Relaxed structures: SrNi2TeO6

One point defect at a time was put into SrNi2TeO6: Ni vacancy (site 2 of 2); Te vacancy; Cu interstitial. The perfect cell has 40 atoms. Its lattice was held, and the atoms relaxed.

SrNi2TeO6 (R3), spin-polarized, relaxed in r2SCAN:
{"group": "R3", "cell": {"a": 5.324, "c": 14.517}, "sites": [["Ni", "3a", 0, 0, 0.2153], ["Ni", "3a", 0, 0, 0.7261], ["O", "9b", 0.0022, 0.6781, 0.4657], ["O", "9b", 0.1021, 0.3616, 0.2848], ["Sr", "3a", 0, 0, 0.003], ["Te", "3a", 0, 0, 0.5293]]}

SrNi2TeO6 (R3), spin-polarized, relaxed in PBEsol:
{"group": "R3", "cell": {"a": 5.283, "c": 14.379}, "sites": [["Ni", "3a", 0, 0, 0.2757], ["Ni", "3a", 0, 0, 0.7865], ["O", "9b", 0.0056, 0.6711, 0.867], ["O", "9b", 0.0225, 0.4412, 0.0465], ["Sr", "3a", 0, 0, 0.9999], ["Te", "3a", 0, 0, 0.4722]]}

SrNi2TeO6 (R3), spin-polarized, relaxed in r2SCAN+rVV10:
{"group": "R3", "cell": {"a": 5.308, "c": 14.44}, "sites": [["Ni", "3a", 0, 0, 0.2738], ["Ni", "3a", 0, 0, 0.785], ["O", "9b", 0.0103, 0.6689, 0.201], ["O", "9b", 0.0274, 0.4363, 0.0481], ["Sr", "3a", 0, 0, 0.9979], ["Te", "3a", 0, 0, 0.4708]]}

A neutral Ni vacancy (site 2 of 2) in SrNi2TeO6 (R3), 40-atom cell, spin-polarized, relaxed in r2SCAN:
{"group": "R3", "cell": {"a": 10.649, "c": 14.517}, "sites": [["Ni", "3a", 0, 0, 0.7799], ["Ni", "9b", 0.0003, 0.5029, 0.2723], ["Ni", "9b", 0.0005, 0.4846, 0.7876], ["O", "9b", 0.0033, 0.1661, 0.5395], ["O", "9b", 0.0049, 0.6708, 0.8704], ["O", "9b", 0.0061, 0.1677, 0.8639], ["O", "9b", 0.0345, 0.8535, 0.7133], ["O", "9b", 0.0535, 0.3619, 0.7094], ["O", "9b", 0.1244, 0.6699, 0.7189], ["O", "9b", 0.153, 0.4803, 0.8604], ["O", "9b", 0.1622, 0.1036, 0.3922], ["Sr", "3a", 0, 0, 0.9976], ["Sr", "9b", 0.0325, 0.5177, 0.9941], ["Te", "3a", 0, 0, 0.4759], ["Te", "9b", 0.0054, 0.5086, 0.4681]]}

A neutral Ni vacancy (site 2 of 2) in SrNi2TeO6 (R3), 40-atom cell, spin-polarized, relaxed in PBEsol:
{"group": "R3", "cell": {"a": 10.567, "c": 14.379}, "sites": [["Ni", "3a", 0, 0, 0.7812], ["Ni", "9b", 0.1461, 0.335, 0.1235], ["Ni", "9b", 0.1696, 0.8299, 0.6063], ["O", "9b", 0.0019, 0.7846, 0.0505], ["O", "9b", 0.0032, 0.6695, 0.538], ["O", "9b", 0.0038, 0.1599, 0.8639], ["O", "9b", 0.0054, 0.1951, 0.5363], ["O", "9b", 0.0339, 0.8582, 0.7103], ["O", "9b", 0.0586, 0.3655, 0.706], ["O", "9b", 0.1584, 0.4855, 0.8589], ["O", "9b", 0.1639, 0.1, 0.3936], ["Sr", "3a", 0, 0, 0.0048], ["Sr", "9b", 0.036, 0.5192, 0.9961], ["Te", "3a", 0, 0, 0.4819], ["Te", "9b", 0.0067, 0.5126, 0.4685]]}

A neutral Ni vacancy (site 2 of 2) in SrNi2TeO6 (R3), 40-atom cell, spin-polarized, relaxed in r2SCAN+rVV10:
{"group": "R3", "cell": {"a": 10.617, "c": 14.44}, "sites": [["Ni", "3a", 0, 0, 0.7804], ["Ni", "9b", 0.0001, 0.5029, 0.2723], ["Ni", "9b", 0.0007, 0.4852, 0.7877], ["O", "9b", 0.0029, 0.1663, 0.5397], ["O", "9b", 0.0039, 0.6692, 0.8698], ["O", "9b", 0.0058, 0.1677, 0.8646], ["O", "9b", 0.0349, 0.8545, 0.7132], ["O", "9b", 0.0534, 0.3625, 0.7094], ["O", "9b", 0.1233, 0.67, 0.7176], ["O", "9b", 0.1548, 0.4822, 0.8606], ["O", "9b", 0.1624, 0.1027, 0.3914], ["Sr", "3a", 0, 0, 0.9989], ["Sr", "9b", 0.0322, 0.5177, 0.9948], ["Te", "3a", 0, 0, 0.4759], ["Te", "9b", 0.0051, 0.5084, 0.4683]]}

A neutral Cu interstitial in SrNi2TeO6 (R3), 40-atom cell, spin-polarized, relaxed in r2SCAN:
{"group": "R3", "cell": {"a": 10.649, "c": 14.517}, "sites": [["Cu", "3a", 0, 0, 0.1331], ["Ni", "3a", 0, 0, 0.3049], ["Ni", "3a", 0, 0, 0.7681], ["Ni", "9b", 0.0018, 0.4918, 0.2829], ["Ni", "9b", 0.1683, 0.343, 0.1036], ["O", "9b", 0.0018, 0.6669, 0.6993], ["O", "9b", 0.0047, 0.1896, 0.0323], ["O", "9b", 0.0197, 0.1755, 0.3771], ["O", "9b", 0.0299, 0.8623, 0.2227], ["O", "9b", 0.0526, 0.3585, 0.2147], ["O", "9b", 0.1203, 0.6782, 0.2114], ["O", "9b", 0.1573, 0.1015, 0.8757], ["O", "9b", 0.1672, 0.0111, 0.6928], ["Sr", "3a", 0, 0, 0.516], ["Sr", "9b", 0.0173, 0.5095, 0.4945], ["Te", "3a", 0, 0, 0.966], ["Te", "9b", 0.0037, 0.51, 0.9699]]}

A neutral Cu interstitial in SrNi2TeO6 (R3), 40-atom cell, spin-polarized, relaxed in PBEsol:
{"group": "R3", "cell": {"a": 10.567, "c": 14.379}, "sites": [["Cu", "3a", 0, 0, 0.1338], ["Ni", "3a", 0, 0, 0.3038], ["Ni", "3a", 0, 0, 0.77], ["Ni", "9b", 0.0016, 0.4929, 0.2849], ["Ni", "9b", 0.169, 0.3416, 0.1063], ["O", "9b", 0, 0.6762, 0.0323], ["O", "9b", 0.0001, 0.1581, 0.6932], ["O", "9b", 0.0052, 0.1957, 0.0311], ["O", "9b", 0.0077, 0.1647, 0.3755], ["O", "9b", 0.0357, 0.8679, 0.2192], ["O", "9b", 0.0563, 0.3676, 0.212], ["O", "9b", 0.1162, 0.6755, 0.21], ["O", "9b", 0.1596, 0.0998, 0.8746], ["Sr", "3a", 0, 0, 0.5167], ["Sr", "9b", 0.0169, 0.5089, 0.4977], ["Te", "3a", 0, 0, 0.9676], ["Te", "9b", 0.0017, 0.5075, 0.9722]]}

A neutral Cu interstitial in SrNi2TeO6 (R3), 40-atom cell, spin-polarized, relaxed in r2SCAN+rVV10:
{"group": "R3", "cell": {"a": 10.617, "c": 14.44}, "sites": [["Cu", "3a", 0, 0, 0.1332], ["Ni", "3a", 0, 0, 0.3057], ["Ni", "3a", 0, 0, 0.7682], ["Ni", "9b", 0.0019, 0.4919, 0.2828], ["Ni", "9b", 0.1687, 0.343, 0.1037], ["O", "9b", 0.003, 0.6673, 0.6992], ["O", "9b", 0.0052, 0.1906, 0.0318], ["O", "9b", 0.0199, 0.1755, 0.3779], ["O", "9b", 0.0296, 0.8625, 0.2227], ["O", "9b", 0.0528, 0.3587, 0.2144], ["O", "9b", 0.1195, 0.6778, 0.2108], ["O", "9b", 0.1576, 0.1009, 0.8751], ["O", "9b", 0.1663, 0.0105, 0.6926], ["Sr", "3a", 0, 0, 0.5174], ["Sr", "9b", 0.0176, 0.5096, 0.4949], ["Te", "3a", 0, 0, 0.9662], ["Te", "9b", 0.0037, 0.51, 0.9701]]}
